Relaxed structures: Li5NCl2

Hydrostatic pressure was applied to Li5NCl2. The atoms and the lattice relaxed at each pressure.

Li5NCl2 (R-3m), at 3 GPa, relaxed in PBEsol (VASP):
{"group": "R-3m", "cell": {"a": 3.536, "c": 27.607}, "sites": [["Cl", "6c", 0, 0, 0.2179], ["Li", "3b", 0, 0, 0.5], ["Li", "6c", 0, 0, 0.0681], ["Li", "6c", 0, 0, 0.3238], ["N", "3a", 0, 0, 0]]}

Li5NCl2 (R-3m), at 6 GPa, relaxed in PBEsol (VASP):
{"group": "R-3m", "cell": {"a": 3.482, "c": 27.009}, "sites": [["Cl", "6c", 0, 0, 0.2179], ["Li", "3b", 0, 0, 0.5], ["Li", "6c", 0, 0, 0.0687], ["Li", "6c", 0, 0, 0.3228], ["N", "3a", 0, 0, 0]]}

Li5NCl2 (R-3m), at 12 GPa, relaxed in PBEsol (VASP):
{"group": "R-3m", "cell": {"a": 3.4, "c": 26.086}, "sites": [["Cl", "6c", 0, 0, 0.2179], ["Li", "3b", 0, 0, 0.5], ["Li", "6c", 0, 0, 0.0697], ["Li", "6c", 0, 0, 0.3215], ["N", "3a", 0, 0, 0]]}
